Relaxed structures: Sc4GaN5

Biaxial strain was applied to Sc4GaN5 in the (100) plane. Positive strain is tensile. Indices refer to the conventional cell of the ordered crystal (C2/m). On the cubic axes of the simpler crystal in which Sc and Ga aren't told apart, (100) is of the type {211}. The atoms and the rest of the lattice relaxed, so that the only stress is the imposed one.

Sc4GaN5 (C2/m), -2% biaxial strain in the (100) plane, relaxed in PBE (VASP):
{"group": "C2/m", "cell": {"a": 10.484, "b": 3.103, "c": 7.583, "beta": 117.75}, "sites": [["Ga", "2b", 0, 0.5, 0], ["N", "2d", 0, 0.5, 0.5], ["N", "4i", 0.0962, 0, 0.9044], ["N", "4i", 0.2039, 0.5, 0.3016], ["Sc", "4i", 0.1003, 0, 0.3959], ["Sc", "4i", 0.1981, 0.5, 0.7999]]}

Sc4GaN5 (C2/m), -1% biaxial strain in the (100) plane, relaxed in PBE (VASP):
{"group": "C2/m", "cell": {"a": 10.469, "b": 3.135, "c": 7.661, "beta": 118.27}, "sites": [["Ga", "2b", 0, 0.5, 0], ["N", "2d", 0, 0.5, 0.5], ["N", "4i", 0.0968, 0, 0.904], ["N", "4i", 0.2029, 0.5, 0.301], ["Sc", "4i", 0.1, 0, 0.3964], ["Sc", "4i", 0.1993, 0.5, 0.8006]]}

Sc4GaN5 (C2/m), +1% biaxial strain in the (100) plane, relaxed in PBE (VASP):
{"group": "C2/m", "cell": {"a": 10.46, "b": 3.198, "c": 7.815, "beta": 119.42}, "sites": [["Ga", "2b", 0, 0.5, 0], ["N", "2d", 0, 0.5, 0.5], ["N", "4i", 0.0982, 0, 0.9026], ["N", "4i", 0.2006, 0.5, 0.2992], ["Sc", "4i", 0.0993, 0, 0.3972], ["Sc", "4i", 0.2018, 0.5, 0.8021]]}

Sc4GaN5 (C2/m), +2% biaxial strain in the (100) plane, relaxed in PBE (VASP):
{"group": "C2/m", "cell": {"a": 10.466, "b": 3.23, "c": 7.893, "beta": 120.06}, "sites": [["Ga", "2b", 0, 0.5, 0], ["N", "2d", 0, 0.5, 0.5], ["N", "4i", 0.0989, 0, 0.9016], ["N", "4i", 0.1992, 0.5, 0.298], ["Sc", "4i", 0.0989, 0, 0.3975], ["Sc", "4i", 0.2029, 0.5, 0.8029]]}

Sc4GaN5 (C2/m), +2% biaxial strain in the (100) plane, other dimensions held, relaxed in PBE (VASP):
{"group": "C2/m", "cell": {"a": 10.51, "b": 3.23, "c": 7.893, "beta": 119.3}, "sites": [["Ga", "2b", 0, 0.5, 0], ["N", "2d", 0, 0.5, 0.5], ["N", "4i", 0.0984, 0, 0.9026], ["N", "4i", 0.2008, 0.5, 0.2996], ["Sc", "4i", 0.0991, 0, 0.3972], ["Sc", "4i", 0.2023, 0.5, 0.8022]]}
